Crystal record: Ag3Ga4 (I4/mmm)

Ag3Ga4 was built from Ag3In4 (Fmmm; itself made from In by substitution) by replacing In by Ga.

Our DFT code relaxed the cell in r2SCAN, with our DFT code's soft PAW datasets, plane waves to 500 eV, Gaussian smearing of 0.1 eV. A copy was also relaxed with PBEsol (our DFT code) and the machine-learned potential PET-OMAD-S.

Computing times, on virtual CPUs of a shared Intel Xeon (Granite Rapids) server
Method | k-points | One run
r2SCAN (our DFT code) | 13×13×13 | 3.9 min on 2 CPUs
r2SCAN (VASP) | 13×13×13 | not given
PBEsol (our DFT code) | 13×13×13 | 4.1 min on 1 CPU
PET-OMAD-S | n/a | under 1 s on 1 CPU
One run is the wall time to compute the 7-atom cell from scratch, at fixed geometry with those k-points, plus any analysis of its bands, orbitals and charges, which differs between methods.

The density of states is a broadened average over interpolated bands, and can be 20% or more from the value at the Fermi level itself.

data_Ag3Ga4
_symmetry_space_group_name_H-M 'I4/mmm'
_symmetry_Int_Tables_number 139
_cell_length_a 2.917
_cell_length_b 2.917
_cell_length_c 28.616
_cell_angle_alpha 90
_cell_angle_beta 90
_cell_angle_gamma 90
loop_
_atom_site_label
_atom_site_fract_x
_atom_site_fract_y
_atom_site_fract_z
Ag1 0 0 0.4279
Ag2 0 0 0
Ga1 0 0 0.1412
Ga2 0 0 0.2879

Property | r2SCAN | PBEsol | PET-OMAD-S
Formation energy (eV/atom) | 0.069 | −0.006 | 0.010
Volume per atom (Å³) | 17.40 | 17.02 | 17.00
Bulk modulus (GPa) | n/a | n/a | 74
Density of states at E_F (states/eV per atom) | 0.27 | 0.28 | n/a

It has no band gap in r2SCAN.

At 0 K, PET-OMAD-S finds a vibration that is very soft or unstable. In r2SCAN it is unstable against its elements.